LaYW2N6 (Amm2)

This crystal was built from YWN3 (Cmcm) by replacing 50% of the Y by La in an ordered pattern.

How was it computed?
We optimised the atoms and lattice with plane-wave r2SCAN in our DFT code, keeping the symmetry. We then ran the hybrid HSE06 (our DFT code) on the result. For comparison we relaxed it with PBEsol (our DFT code).

Computing times, on virtual CPUs of a shared AMD EPYC server
Method | k-points | One run
r2SCAN (our DFT code) | 7×4×7 | 98 s on 1 CPU
PBEsol (our DFT code) | 7×4×7 | 36 s on 1 CPU
MS2 (VASP) | 7×4×7 | not given
HSE06 (our DFT code) | 4×3×4 | 92 s on 1 CPU
DD-PBE0 (our DFT code) | 4×3×4 | 88 s on 1 CPU
One run is the wall time to compute the 10-atom cell from scratch, at fixed geometry with those k-points, plus any analysis of its bands, orbitals and charges, which differs between methods. One run of DD-PBE0 (our DFT code) leaves out the run for its permittivity.

Spin-orbit coupling is left out of the properties listed below, though the crystal holds W.

What does the calculation predict?
Property | r2SCAN | HSE06 | PBEsol
Band gap (eV) | 1.53 | 2.11 | 1.20
Formation energy (eV/atom) | −1.153 | n/a | −1.036
Volume per atom (Å³) | 14.48 | n/a | 14.15
Mean static permittivity | 19.8 | n/a | 20.8
Bulk modulus (GPa) | n/a | n/a | 145
Harmonic-mean electron mass (m_e) | 0.804 | n/a | 0.753

In r2SCAN the gap is indirect; the valence edge is mainly N p; the conduction edge is mainly W d.

What is known of its stability?
At 0 K, r2SCAN finds no imaginary vibration at the zone centre. Its r2SCAN energy of mixing from YWN3 and LaWN3 in the Cmcm structure is +19 meV/atom.

Where are the atoms?
data_LaYW2N6
_symmetry_space_group_name_H-M 'Amm2'
_symmetry_Int_Tables_number 38
_cell_length_a 6.174
_cell_length_b 3.482
_cell_length_c 13.47
_cell_angle_alpha 90
_cell_angle_beta 90
_cell_angle_gamma 90
loop_
_atom_site_label
_atom_site_fract_x
_atom_site_fract_y
_atom_site_fract_z
N1 0 0 0.01
N2 0.5 0 0.9938
N3 0.2319 0 0.6574
N4 0.2807 0 0.3391
La1 0 0 0.8188
Y1 0.5 0 0.1827
W1 0 0 0.5734
W2 0.5 0 0.4282

La has 7 N at 2.47 to 2.60 Å; Y has 7 N at 2.43 to 2.54 Å; W has 4 N at 1.81 to 1.95 Å.